Relaxed structures: GaAl3O6

A uniaxial stress strained GaAl3O6 along [0001]. Positive strain is tensile. Indices refer to the conventional cell of the ordered crystal (R-3). The atoms and the rest of the lattice relaxed, so that the only stress is the imposed one.

GaAl3O6 (R-3), -3% uniaxial strain along [0001], relaxed in PBEsol (VASP):
{"group": "R-3", "cell": {"a": 4.871, "c": 13.489}, "sites": [["Al", "3a", 0, 0, 0], ["Al", "6c", 0, 0, 0.3074], ["Ga", "3b", 0, 0, 0.5], ["O", "18f", 0.0121, 0.3175, 0.5937]]}

GaAl3O6 (R-3), -1.5% uniaxial strain along [0001], relaxed in PBEsol (VASP):
{"group": "R-3", "cell": {"a": 4.859, "c": 13.698}, "sites": [["Al", "3a", 0, 0, 0], ["Al", "6c", 0, 0, 0.3087], ["Ga", "3b", 0, 0, 0.5], ["O", "18f", 0.0118, 0.6949, 0.5942]]}

GaAl3O6 (R-3), +1.5% uniaxial strain along [0001], relaxed in PBEsol (VASP):
{"group": "R-3", "cell": {"a": 4.838, "c": 14.115}, "sites": [["Al", "3a", 0, 0, 0], ["Al", "6c", 0, 0, 0.3111], ["Ga", "3b", 0, 0, 0.5], ["O", "18f", 0.0111, 0.3158, 0.5952]]}

GaAl3O6 (R-3), +3% uniaxial strain along [0001], relaxed in PBEsol (VASP):
{"group": "R-3", "cell": {"a": 4.829, "c": 14.323}, "sites": [["Al", "3a", 0, 0, 0], ["Al", "6c", 0, 0, 0.3121], ["Ga", "3b", 0, 0, 0.5], ["O", "18f", 0.0108, 0.3153, 0.5958]]}

GaAl3O6 (R-3), +3% uniaxial strain along [0001], other dimensions held, relaxed in PBEsol (VASP):
{"group": "R-3", "cell": {"a": 4.848, "c": 14.323}, "sites": [["Al", "3a", 0, 0, 0], ["Al", "6c", 0, 0, 0.3121], ["Ga", "3b", 0, 0, 0.5], ["O", "18f", 0.0107, 0.315, 0.5959]]}
